Relaxed structures: In6NPSb4

In In6NPSb4, a fraction x of the In atoms was replaced by Ga. Every composition used one cell of 12 atoms with 6 of these sites, and the atoms and the lattice relaxed.

In6NPSb4 (Pmm2), relaxed in SOGGA (VASP):
{"group": "Pmm2", "cell": {"a": 4.293, "b": 13.134, "c": 6.085}, "sites": [["In", "1b", 0, 0.5, 0.0963], ["In", "1c", 0.5, 0, 0.5102], ["In", "2g", 0, 0.1592, 0.9665], ["In", "2h", 0.5, 0.3685, 0.4694], ["N", "1d", 0.5, 0.5, 0.2551], ["P", "1a", 0, 0, 0.7378], ["Sb", "2g", 0, 0.3486, 0.7614], ["Sb", "2h", 0.5, 0.177, 0.253]]}

In6NPSb4 (Pmm2), relaxed in LDA (SIESTA):
{"group": "Pmm2", "cell": {"a": 4.304, "b": 13.106, "c": 6.07}, "sites": [["In", "1b", 0, 0.5, 0.0909], ["In", "1c", 0.5, 0, 0.5111], ["In", "2g", 0, 0.1595, 0.9695], ["In", "2h", 0.5, 0.368, 0.4703], ["N", "1d", 0.5, 0.5, 0.2547], ["P", "1a", 0, 0, 0.739], ["Sb", "2g", 0, 0.3478, 0.7594], ["Sb", "2h", 0.5, 0.1766, 0.253]]}

In4Ga2NPSb4 (Pmm2), unstable to distortion according to a learned potential, relaxed in PBEsol (our DFT code):
{"group": "Pmm2", "cell": {"a": 4.12, "b": 12.959, "c": 6.048}, "sites": [["Ga", "1b", 0, 0.5, 0.1024], ["Ga", "1c", 0.5, 0, 0.5099], ["In", "2g", 0, 0.158, 0.959], ["In", "2h", 0.5, 0.368, 0.4627], ["N", "1d", 0.5, 0.5, 0.2405], ["P", "1a", 0, 0, 0.7158], ["Sb", "2g", 0, 0.3552, 0.779], ["Sb", "2h", 0.5, 0.1686, 0.265]]}

In4Ga2NPSb4 (Pmm2), unstable to distortion according to a learned potential, relaxed in HSE06 (our DFT code):
{"group": "Pmm2", "cell": {"a": 4.201, "b": 13.014, "c": 6.003}, "sites": [["Ga", "1b", 0, 0.5, 0.087], ["Ga", "1c", 0.5, 0, 0.5134], ["In", "2g", 0, 0.1571, 0.9661], ["In", "2h", 0.5, 0.3685, 0.4641], ["N", "1d", 0.5, 0.5, 0.2412], ["P", "1a", 0, 0, 0.7186], ["Sb", "2g", 0, 0.3523, 0.7738], ["Sb", "2h", 0.5, 0.1686, 0.2659]]}

In3Ga3NPSb4 (Pmm2), unstable to distortion according to a learned potential, relaxed in PBEsol (our DFT code):
{"group": "Pmm2", "cell": {"a": 4.125, "b": 12.697, "c": 5.995}, "sites": [["Ga", "1b", 0, 0.5, 0.0952], ["Ga", "2g", 0, 0.1578, 0.9685], ["In", "1c", 0.5, 0, 0.5179], ["In", "2h", 0.5, 0.3663, 0.462], ["N", "1d", 0.5, 0.5, 0.2378], ["P", "1a", 0, 0, 0.7627], ["Sb", "2g", 0, 0.346, 0.779], ["Sb", "2h", 0.5, 0.1733, 0.2338]]}

In3Ga3NPSb4 (Pmm2), unstable to distortion according to a learned potential, relaxed in SOGGA (VASP):
{"group": "Pmm2", "cell": {"a": 4.098, "b": 12.658, "c": 5.977}, "sites": [["Ga", "1b", 0, 0.5, 0.0982], ["Ga", "2g", 0, 0.1578, 0.967], ["In", "1c", 0.5, 0, 0.5171], ["In", "2h", 0.5, 0.3665, 0.4616], ["N", "1d", 0.5, 0.5, 0.2364], ["P", "1a", 0, 0, 0.7625], ["Sb", "2g", 0, 0.3466, 0.7805], ["Sb", "2h", 0.5, 0.1736, 0.2338]]}

In3Ga3NPSb4 (Pmm2), unstable to distortion according to a learned potential, relaxed in HSE06 (our DFT code):
{"group": "Pmm2", "cell": {"a": 4.2, "b": 12.768, "c": 5.943}, "sites": [["Ga", "1b", 0, 0.5, 0.0779], ["Ga", "2g", 0, 0.1574, 0.9752], ["In", "1c", 0.5, 0, 0.5226], ["In", "2h", 0.5, 0.367, 0.4634], ["N", "1d", 0.5, 0.5, 0.2383], ["P", "1a", 0, 0, 0.7648], ["Sb", "2g", 0, 0.3436, 0.7732], ["Sb", "2h", 0.5, 0.1731, 0.2364]]}

In3Ga3NPSb4 (Pmm2), unstable to distortion according to a learned potential, relaxed in LDA (SIESTA):
{"group": "Pmm2", "cell": {"a": 4.123, "b": 12.641, "c": 5.953}, "sites": [["Ga", "1b", 0, 0.5, 0.0921], ["Ga", "2g", 0, 0.1582, 0.9699], ["In", "1c", 0.5, 0, 0.5184], ["In", "2h", 0.5, 0.3663, 0.463], ["N", "1d", 0.5, 0.5, 0.2363], ["P", "1a", 0, 0, 0.7627], ["Sb", "2g", 0, 0.3459, 0.7774], ["Sb", "2h", 0.5, 0.1734, 0.235]]}

InGa5NPSb4 (Pmm2), relaxed in PBEsol (our DFT code):
{"group": "Pmm2", "cell": {"a": 4.117, "b": 12.303, "c": 5.758}, "sites": [["Ga", "1c", 0.5, 0, 0.5155], ["Ga", "2g", 0, 0.1542, 0.9703], ["Ga", "2h", 0.5, 0.3681, 0.4716], ["In", "1b", 0, 0.5, 0.0963], ["N", "1d", 0.5, 0.5, 0.2834], ["P", "1a", 0, 0, 0.735], ["Sb", "2g", 0, 0.3394, 0.7475], ["Sb", "2h", 0.5, 0.1752, 0.2455]]}

InGa5NPSb4 (Pmm2), relaxed in HSE06 (our DFT code):
{"group": "Pmm2", "cell": {"a": 4.136, "b": 12.342, "c": 5.782}, "sites": [["Ga", "1c", 0.5, 0, 0.5159], ["Ga", "2g", 0, 0.1545, 0.9715], ["Ga", "2h", 0.5, 0.3683, 0.4717], ["In", "1b", 0, 0.5, 0.0936], ["N", "1d", 0.5, 0.5, 0.2841], ["P", "1a", 0, 0, 0.7361], ["Sb", "2g", 0, 0.3395, 0.7469], ["Sb", "2h", 0.5, 0.1748, 0.2451]]}

Ga6NPSb4 (Pmm2), unstable to distortion according to a learned potential, relaxed in PBEsol (our DFT code):
{"group": "Pmm2", "cell": {"a": 4.037, "b": 12.254, "c": 5.688}, "sites": [["Ga", "1b", 0, 0.5, 0.098], ["Ga", "1c", 0.5, 0, 0.5165], ["Ga", "2g", 0, 0.1582, 0.9667], ["Ga", "2h", 0.5, 0.3718, 0.4653], ["N", "1d", 0.5, 0.5, 0.2609], ["P", "1a", 0, 0, 0.7398], ["Sb", "2g", 0, 0.3481, 0.7587], ["Sb", "2h", 0.5, 0.1768, 0.2517]]}

Ga6NPSb4 (Pmm2), unstable to distortion according to a learned potential, relaxed in SOGGA (VASP):
{"group": "Pmm2", "cell": {"a": 4.017, "b": 12.221, "c": 5.663}, "sites": [["Ga", "1b", 0, 0.5, 0.101], ["Ga", "1c", 0.5, 0, 0.5162], ["Ga", "2g", 0, 0.1581, 0.9653], ["Ga", "2h", 0.5, 0.3722, 0.4647], ["N", "1d", 0.5, 0.5, 0.2597], ["P", "1a", 0, 0, 0.7393], ["Sb", "2g", 0, 0.3487, 0.7598], ["Sb", "2h", 0.5, 0.1772, 0.2522]]}

Ga6NPSb4 (Pmm2), unstable to distortion according to a learned potential, relaxed in HSE06 (our DFT code):
{"group": "Pmm2", "cell": {"a": 4.085, "b": 12.309, "c": 5.679}, "sites": [["Ga", "1b", 0, 0.5, 0.0853], ["Ga", "1c", 0.5, 0, 0.5193], ["Ga", "2g", 0, 0.1576, 0.9723], ["Ga", "2h", 0.5, 0.372, 0.4664], ["N", "1d", 0.5, 0.5, 0.2624], ["P", "1a", 0, 0, 0.7421], ["Sb", "2g", 0, 0.3459, 0.7548], ["Sb", "2h", 0.5, 0.1762, 0.252]]}

Ga6NPSb4 (Pmm2), unstable to distortion according to a learned potential, relaxed in LDA (SIESTA):
{"group": "Pmm2", "cell": {"a": 4.031, "b": 12.204, "c": 5.662}, "sites": [["Ga", "1b", 0, 0.5, 0.0968], ["Ga", "1c", 0.5, 0, 0.5166], ["Ga", "2g", 0, 0.1584, 0.9674], ["Ga", "2h", 0.5, 0.3716, 0.4659], ["N", "1d", 0.5, 0.5, 0.2603], ["P", "1a", 0, 0, 0.74], ["Sb", "2g", 0, 0.3482, 0.7582], ["Sb", "2h", 0.5, 0.1769, 0.2517]]}
